Monoclinic Cs2NiRhS4 from first principles

Cs2NiRhS4 was derived from CsRhSe2 (R-3m) by replacing Se by S, then making a 2 + 2 superlattice of Rh and Ni (11-20) planes (on the ordered crystal's own axes).

Method
r2SCAN: meta-GGA DFT, gave the structure
PBEsol: plane-wave DFT, relaxed for itself
PET-OMat-S: machine-learned potential, relaxed for itself

Computing times, on virtual CPUs of a shared AMD EPYC server
Method | k-points | One run
r2SCAN | 5×5×5 | 2.7 min on 2 CPUs
PBEsol | 5×5×5 | 93 s on 2 CPUs
r2SCAN+rVV10 | 5×5×5 | 90 s on 2 CPUs
HSE06 | 5×5×5 | 1.8 min on 16 CPUs
HISS | 5×5×5 | 1.9 min on 16 CPUs
PET-OMat-S | n/a | under 1 s on 1 CPU
PBEsol+DMFT (w2dynamics) | 6×6×4 | not given
One run is the wall time to compute the 16-atom cell from scratch, at fixed geometry with those k-points, plus any analysis of its bands, orbitals and charges, which differs between methods. DMFT's k-points and times are for primitive cells, which can have fewer atoms, and one run covers its bands and all the iterations of its loop.

r2SCAN tends to overstate a metal's moments. The formation energy's elemental references include the S8 molecule. Bulk Cs2NiRhS4 (2 + 2 superlattice) was computed with parallel spins. At its relaxed geometry under PBEsol, one antiparallel start ends about 15 meV per magnetic atom higher, and no other order was tried. That test may not hold for r2SCAN, which finds much larger moments.

Structure
Monoclinic, P2/c (No. 13), with a = 7.743 Å, b = 7.446 Å, c = 6.399 Å, β = 105.2°
S 4g (0.351, 0.372, 0.025), 4g (0.347, 0.122, 0.534)
Ni 2f (1/2, 0.627, 1/4)
Rh 2f (1/2, 0.126, 1/4)
Cs 2e (0, 0.373, 1/4), 2e (0, 0.124, 3/4)

Properties
Property | Method and value
Formation energy (eV/atom) | r2SCAN gives −0.762, PBEsol gives −0.663, PET-OMat-S gives −0.558
Spin moment per atom (μB) | r2SCAN gives 0.12, PBEsol gives 0.12
Volume per atom (Å³) | r2SCAN gives 22.25, PBEsol gives 21.17, PET-OMat-S gives 22.49
Bulk modulus (GPa) | PET-OMat-S gives 56

It has no band gap in r2SCAN, and the states at the Fermi level are mainly S p and Ni d. Dynamical mean-field theory (PBEsol+DMFT in w2dynamics; U = 8.5 eV and J = 0.93 eV on Ni d; U = 4.5 eV and J = 0.67 eV on Rh d; a static U of 3 eV on S p) describes the paramagnet at 600 K. Such results depend on U and J, and some true Mott insulators stay metals. The paramagnet is a metal whose quasiparticles are damped, so its mass enhancement is rough. It has a mass enhancement of 2.0 and no large unscreened d moment.

Stability
At 0 K, PET-OMat-S finds no imaginary vibration in a supercell of 32 atoms.